Relaxed structures: InGa2P2As

In InGa2P2As at 6 GPa, every P atom was replaced by N or Sb. Each began in the structure of InGa2P2As, and the atoms and the lattice relaxed at 6 GPa within its symmetry.

InGa2N2As (P3m1), at 6 GPa, relaxed in r2SCAN (VASP):
{"group": "P3m1", "cell": {"a": 3.085, "c": 10.901}, "sites": [["As", "1b", "1/3", "2/3", 0.1688], ["Ga", "1b", "1/3", "2/3", 0.3945], ["Ga", "1c", "2/3", "1/3", 0.6357], ["In", "1a", 0, 0, 0.8973], ["N", "1a", 0, 0, 0.696], ["N", "1c", "2/3", "1/3", 0.4578]]}

InGa2Sb2As (P3m1), at 6 GPa, relaxed in r2SCAN (VASP):
{"group": "P3m1", "cell": {"a": 4.207, "c": 10.294}, "sites": [["As", "1b", "1/3", "2/3", 0.0951], ["Ga", "1b", "1/3", "2/3", 0.3275], ["Ga", "1c", "2/3", "1/3", 0.6607], ["In", "1a", 0, 0, 0.0115], ["Sb", "1a", 0, 0, 0.7445], ["Sb", "1c", "2/3", "1/3", 0.4106]]}
